Relaxed structures: AlB3N4

Hydrostatic pressure was applied to AlB3N4. The atoms and the lattice relaxed at each pressure.

AlB3N4 (Pmm2), at 0.5 GPa, relaxed in rev-vdW-DF2 (VASP):
{"group": "Pmm2", "cell": {"a": 2.645, "b": 6.297, "c": 4.716}, "sites": [["Al", "1a", 0, 0, 0.9814], ["B", "1b", 0, 0.5, 0.6771], ["B", "1c", 0.5, 0, 0.4857], ["B", "1d", 0.5, 0.5, 0.1815], ["N", "1a", 0, 0, 0.6208], ["N", "1b", 0, 0.5, 0.3457], ["N", "1c", 0.5, 0, 0.1956], ["N", "1d", 0.5, 0.5, 0.8455]]}

AlB3N4 (Pmm2), at 1 GPa, relaxed in rev-vdW-DF2 (VASP):
{"group": "Pmm2", "cell": {"a": 2.643, "b": 6.22, "c": 4.714}, "sites": [["Al", "1a", 0, 0, 0.9813], ["B", "1b", 0, 0.5, 0.6771], ["B", "1c", 0.5, 0, 0.4856], ["B", "1d", 0.5, 0.5, 0.1817], ["N", "1a", 0, 0, 0.6206], ["N", "1b", 0, 0.5, 0.3458], ["N", "1c", 0.5, 0, 0.1955], ["N", "1d", 0.5, 0.5, 0.8456]]}

AlB3N4 (Pmm2), at 2 GPa, relaxed in rev-vdW-DF2 (VASP):
{"group": "Pmm2", "cell": {"a": 2.64, "b": 6.089, "c": 4.711}, "sites": [["Al", "1a", 0, 0, 0.9813], ["B", "1b", 0, 0.5, 0.6767], ["B", "1c", 0.5, 0, 0.4857], ["B", "1d", 0.5, 0.5, 0.1818], ["N", "1a", 0, 0, 0.6207], ["N", "1b", 0, 0.5, 0.3457], ["N", "1c", 0.5, 0, 0.1957], ["N", "1d", 0.5, 0.5, 0.8455]]}
